Relaxed structures: Pd2Si

The amount of Re in Pd2Si was varied, by putting it in place of one Si atom (site 2 of 2) in cells of 54, 27 and 18 atoms. In each cell the atoms and the lattice relaxed.

Pd2Si (P-62m), relaxed in SCAN (VASP):
{"group": "P-62m", "cell": {"a": 6.422, "c": 3.499}, "sites": [["Pd", "3f", 0, 0.6064, 0], ["Pd", "3g", 0, 0.2642, 0.5], ["Si", "1a", 0, 0, 0], ["Si", "2d", "1/3", "2/3", 0.5]]}

Pd2Si (P-62m), relaxed in HSE12s (our DFT code):
{"group": "P-62m", "cell": {"a": 6.481, "c": 3.438}, "sites": [["Pd", "3f", 0, 0.6053, 0], ["Pd", "3g", 0, 0.2644, 0.5], ["Si", "1a", 0, 0, 0], ["Si", "2d", "1/3", "2/3", 0.5]]}

Re substituting for Si (site 2 of 2) in Pd2Si (P-62m), 5.56% Re, relaxed in r2SCAN (our DFT code):
{"group": "R3", "cell": {"a": 11.375, "c": 20.531}, "sites": [["Pd", "9b", 0.0731, 0.5016, 0.922], ["Pd", "9b", 0.0757, 0.5059, 0.422], ["Pd", "9b", 0.0795, 0.2366, 0.9098], ["Pd", "9b", 0.0824, 0.2405, 0.4066], ["Pd", "9b", 0.0872, 0.2391, 0.0881], ["Pd", "9b", 0.0898, 0.5173, 0.2506], ["Pd", "9b", 0.1698, 0.7449, 0.9959], ["Pd", "9b", 0.1808, 0.1119, 0.6733], ["Pd", "9b", 0.1838, 0.1144, 0.1785], ["Pd", "9b", 0.1904, 0.1233, 0.4953], ["Pd", "9b", 0.1942, 0.7426, 0.4946], ["Pd", "9b", 0.1957, 0.1309, 0.9995], ["Re", "3a", 0, 0, 0.278], ["Si", "3a", 0, 0, 0.0883], ["Si", "3a", 0, 0, 0.3985], ["Si", "3a", 0, 0, 0.584], ["Si", "3a", 0, 0, 0.7576], ["Si", "3a", 0, 0, 0.911], ["Si", "9b", 0.0005, 0.6657, 0.0831], ["Si", "9b", 0.001, 0.6694, 0.9083], ["Si", "9b", 0.0135, 0.3454, 0.1663], ["Si", "9b", 0.0188, 0.3423, 0.667]]}

Re substituting for Si (site 2 of 2) in Pd2Si (P-62m), 5.56% Re, relaxed in PBEsol (our DFT code):
{"group": "R3", "cell": {"a": 11.354, "c": 20.247}, "sites": [["Pd", "9b", 0.0744, 0.5027, 0.9212], ["Pd", "9b", 0.0778, 0.5071, 0.4216], ["Pd", "9b", 0.0803, 0.2364, 0.9103], ["Pd", "9b", 0.084, 0.2407, 0.4068], ["Pd", "9b", 0.0867, 0.2389, 0.0882], ["Pd", "9b", 0.0903, 0.5168, 0.2507], ["Pd", "9b", 0.1723, 0.7455, 0.9964], ["Pd", "9b", 0.184, 0.115, 0.6723], ["Pd", "9b", 0.1875, 0.1173, 0.1773], ["Pd", "9b", 0.1895, 0.1221, 0.4952], ["Pd", "9b", 0.195, 0.7425, 0.4953], ["Pd", "9b", 0.1973, 0.132, 0.9997], ["Re", "3a", 0, 0, 0.2755], ["Si", "3a", 0, 0, 0.0882], ["Si", "3a", 0, 0, 0.3986], ["Si", "3a", 0, 0, 0.5841], ["Si", "3a", 0, 0, 0.7566], ["Si", "3a", 0, 0, 0.9118], ["Si", "9b", 0.0004, 0.6669, 0.0841], ["Si", "9b", 0.0021, 0.6673, 0.5763], ["Si", "9b", 0.0122, 0.3454, 0.1661], ["Si", "9b", 0.0172, 0.3418, 0.667]]}

Re substituting for Si (site 2 of 2) in Pd2Si (P-62m), 5.56% Re, relaxed in HSE06 (our DFT code):
{"group": "R3", "cell": {"a": 11.373, "c": 20.353}, "sites": [["Pd", "9b", 0.0754, 0.501, 0.5882], ["Pd", "9b", 0.0781, 0.506, 0.0879], ["Pd", "9b", 0.0797, 0.2361, 0.577], ["Pd", "9b", 0.0819, 0.2396, 0.0736], ["Pd", "9b", 0.086, 0.2387, 0.755], ["Pd", "9b", 0.0902, 0.5162, 0.9174], ["Pd", "9b", 0.1701, 0.7438, 0.6632], ["Pd", "9b", 0.1847, 0.1163, 0.3389], ["Pd", "9b", 0.1886, 0.1196, 0.8439], ["Pd", "9b", 0.1926, 0.1255, 0.1625], ["Pd", "9b", 0.1931, 0.7417, 0.1617], ["Pd", "9b", 0.1967, 0.1317, 0.6666], ["Re", "3a", 0, 0, 0.9424], ["Si", "3a", 0, 0, 0.0633], ["Si", "3a", 0, 0, 0.2508], ["Si", "3a", 0, 0, 0.4219], ["Si", "3a", 0, 0, 0.5781], ["Si", "3a", 0, 0, 0.7558], ["Si", "9b", 0.0001, 0.6674, 0.417], ["Si", "9b", 0.0001, 0.3211, 0.1662], ["Si", "9b", 0.0013, 0.6672, 0.243], ["Si", "9b", 0.0182, 0.3429, 0.3337]]}

Re substituting for Si (site 2 of 2) in Pd2Si (P-62m), 5.56% Re, relaxed in HSE12s (our DFT code):
{"group": "R3", "cell": {"a": 11.362, "c": 20.269}, "sites": [["Pd", "9b", 0.0759, 0.5004, 0.9213], ["Pd", "9b", 0.0789, 0.5058, 0.4209], ["Pd", "9b", 0.0793, 0.2358, 0.9105], ["Pd", "9b", 0.0814, 0.2394, 0.4071], ["Pd", "9b", 0.0853, 0.2384, 0.0885], ["Pd", "9b", 0.0902, 0.5158, 0.2508], ["Pd", "9b", 0.1694, 0.7431, 0.9968], ["Pd", "9b", 0.1856, 0.1176, 0.6718], ["Pd", "9b", 0.1911, 0.1223, 0.1767], ["Pd", "9b", 0.1925, 0.741, 0.4951], ["Pd", "9b", 0.193, 0.1263, 0.4959], ["Pd", "9b", 0.1968, 0.1321, 0.0001], ["Re", "3a", 0, 0, 0.2755], ["Si", "3a", 0, 0, 0.0901], ["Si", "3a", 0, 0, 0.396], ["Si", "3a", 0, 0, 0.584], ["Si", "3a", 0, 0, 0.7545], ["Si", "3a", 0, 0, 0.912], ["Si", "9b", 0, 0.6656, 0.2433], ["Si", "9b", 0.0004, 0.6659, 0.4173], ["Si", "9b", 0.0007, 0.3215, 0.4994], ["Si", "9b", 0.018, 0.3435, 0.667]]}

Re substituting for Si (site 2 of 2) in Pd2Si (P-62m), 11.1% Re, relaxed in r2SCAN (our DFT code):
{"group": "R3", "cell": {"a": 11.525, "c": 10.062}, "sites": [["Pd", "9b", 0.0615, 0.8796, 0.6596], ["Pd", "9b", 0.0686, 0.8891, 0.0282], ["Pd", "9b", 0.0813, 0.8362, 0.3194], ["Pd", "9b", 0.1663, 0.4027, 0.8437], ["Pd", "9b", 0.1752, 0.4315, 0.1375], ["Pd", "9b", 0.1856, 0.4272, 0.514], ["Re", "3a", 0, 0, 0.2259], ["Si", "3a", 0, 0, 0.4677], ["Si", "3a", 0, 0, 0.8482], ["Si", "9b", 0.0005, 0.6643, 0.4849], ["Si", "9b", 0.0015, 0.3101, 0.6652]]}

Re substituting for Si (site 2 of 2) in Pd2Si (P-62m), 11.1% Re, relaxed in PBEsol (our DFT code):
{"group": "R3", "cell": {"a": 11.527, "c": 9.87}, "sites": [["Pd", "9b", 0.0619, 0.8791, 0.6593], ["Pd", "9b", 0.0699, 0.8843, 0.0256], ["Pd", "9b", 0.0815, 0.8383, 0.3209], ["Pd", "9b", 0.1677, 0.4049, 0.8414], ["Pd", "9b", 0.1773, 0.4323, 0.1378], ["Pd", "9b", 0.1849, 0.4283, 0.5148], ["Re", "3a", 0, 0, 0.2198], ["Si", "3a", 0, 0, 0.4672], ["Si", "3a", 0, 0, 0.8506], ["Si", "9b", 0.0012, 0.672, 0.823], ["Si", "9b", 0.0233, 0.3562, 0.3313]]}

Re substituting for Si (site 2 of 2) in Pd2Si (P-62m), 11.1% Re, relaxed in HSE06 (our DFT code):
{"group": "R3", "cell": {"a": 11.55, "c": 9.916}, "sites": [["Pd", "9b", 0.061, 0.8781, 0.994], ["Pd", "9b", 0.0685, 0.8828, 0.3588], ["Pd", "9b", 0.0793, 0.8351, 0.6542], ["Pd", "9b", 0.1654, 0.4055, 0.1748], ["Pd", "9b", 0.1756, 0.4328, 0.471], ["Pd", "9b", 0.1842, 0.4278, 0.8488], ["Re", "3a", 0, 0, 0.5536], ["Si", "3a", 0, 0, 0.1851], ["Si", "3a", 0, 0, 0.7977], ["Si", "9b", 0.0037, 0.6627, 0.8214], ["Si", "9b", 0.0256, 0.3576, 0.6648]]}

Re substituting for Si (site 2 of 2) in Pd2Si (P-62m), 11.1% Re, relaxed in HSE12s (our DFT code):
{"group": "R3", "cell": {"a": 11.533, "c": 9.884}, "sites": [["Pd", "9b", 0.0609, 0.8773, 0.6612], ["Pd", "9b", 0.0681, 0.8806, 0.0244], ["Pd", "9b", 0.0784, 0.8342, 0.3213], ["Pd", "9b", 0.1645, 0.4061, 0.8411], ["Pd", "9b", 0.1754, 0.4332, 0.1381], ["Pd", "9b", 0.1836, 0.4279, 0.5156], ["Re", "3a", 0, 0, 0.2196], ["Si", "3a", 0, 0, 0.4631], ["Si", "3a", 0, 0, 0.8524], ["Si", "9b", 0.0042, 0.6618, 0.4886], ["Si", "9b", 0.026, 0.3574, 0.3315]]}

Re substituting for Si (site 2 of 2) in Pd2Si (P-62m), 16.7% Re, relaxed in r2SCAN (our DFT code):
18
Lattice="6.6765 0 0 -3.3383 5.7821 0 0 0 6.7587" pbc="T T T"
Pd 1.107 2.375 0.094
Pd -1.843 3.634 0.094
Pd 0.723 5.559 0.094
Pd 1.658 0.091 1.722
Pd 5.764 1.396 1.722
Re 3.334 1.929 1.714
Si -0.004 3.856 1.677
Pd 2.58 4.299 1.722
Pd 1 2.425 3.451
Pd -1.746 3.702 3.451
Pd 0.733 5.442 3.451
Si 6.672 0.001 3.551
Si 3.334 1.929 4.099
Pd 1.855 0.199 5.14
Pd 5.572 1.512 5.14
Pd 2.576 4.075 5.14
Si -0.004 3.856 5.208
Si 6.672 0.001 6.704

Re substituting for Si (site 2 of 2) in Pd2Si (P-62m), 16.7% Re, relaxed in PBEsol (our DFT code):
18
Lattice="6.6807 0 0 -3.3404 5.7857 0 0 0 6.6107" pbc="T T T"
Pd 1.177 2.335 0.078
Pd -1.914 3.598 0.078
Pd 0.725 5.643 0.078
Si -0.004 3.858 1.592
Pd 1.678 0.068 1.674
Pd 5.778 1.425 1.674
Re 3.336 1.93 1.743
Pd 2.553 4.297 1.674
Pd 1.023 2.42 3.359
Pd -1.764 3.688 3.359
Pd 0.728 5.467 3.359
Si 6.677 0.001 3.452
Si 3.336 1.93 4.154
Pd 1.858 0.162 5.018
Pd 5.606 1.533 5.018
Pd 2.545 4.094 5.018
Si -0.004 3.858 5.109
Si 6.677 0.001 6.55

Re substituting for Si (site 2 of 2) in Pd2Si (P-62m), 16.7% Re, relaxed in SCAN (VASP):
18
Lattice="6.6317 0 0 -3.3158 5.7432 0 0 0 6.7405" pbc="T T T"
Pd 1.088 2.362 0.086
Pd -1.821 3.619 0.086
Pd 0.721 5.509 0.086
Pd 1.648 0.101 1.722
Pd 5.716 1.382 1.722
Re 3.312 1.916 1.712
Si -0.004 3.83 1.675
Pd 2.572 4.264 1.722
Pd 0.991 2.409 3.444
Pd -1.733 3.679 3.444
Pd 0.729 5.403 3.444
Si 6.628 0.001 3.545
Si 3.312 1.916 4.097
Pd 1.84 0.202 5.122
Pd 5.532 1.498 5.122
Pd 2.564 4.047 5.122
Si -0.004 3.83 5.191
Si 6.628 0.001 6.687

Re substituting for Si (site 2 of 2) in Pd2Si (P-62m), 16.7% Re, relaxed in HSE06 (our DFT code):
18
Lattice="6.7132 0 0 -3.3566 5.8138 0 0 0 6.6279" pbc="T T T"
Pd 1.112 2.395 0.094
Pd -1.846 3.651 0.094
Pd 0.721 5.585 0.094
Si -0.004 3.877 1.64
Pd 1.669 0.102 1.695
Pd 5.785 1.4 1.695
Re 3.352 1.939 1.676
Pd 2.603 4.316 1.695
Pd 1.021 2.448 3.376
Pd -1.754 3.703 3.376
Pd 0.721 5.48 3.376
Si 6.709 0.001 3.482
Si 3.352 1.939 4.036
Pd 1.852 0.202 5.038
Pd 5.607 1.508 5.038
Pd 2.598 4.107 5.038
Si -0.004 3.877 5.102
Si 6.709 0.001 6.581

Re substituting for Si (site 2 of 2) in Pd2Si (P-62m), 16.7% Re, relaxed in HSE12s (our DFT code):
18
Lattice="6.7146 0 0 -3.3573 5.815 0 0 0 6.5907" pbc="T T T"
Pd 1.106 2.404 0.094
Pd -1.836 3.653 0.094
Pd 0.717 5.576 0.094
Si -0.004 3.878 1.633
Pd 1.666 0.107 1.688
Pd 5.784 1.395 1.688
Re 3.353 1.94 1.662
Pd 2.609 4.317 1.688
Pd 1.023 2.455 3.358
Pd -1.75 3.7 3.358
Pd 0.714 5.479 3.358
Si 6.71 0.001 3.462
Si 3.353 1.94 4.006
Pd 1.845 0.208 5.009
Pd 5.607 1.499 5.009
Pd 2.608 4.112 5.009
Si -0.004 3.878 5.071
Si 6.71 0.001 6.548
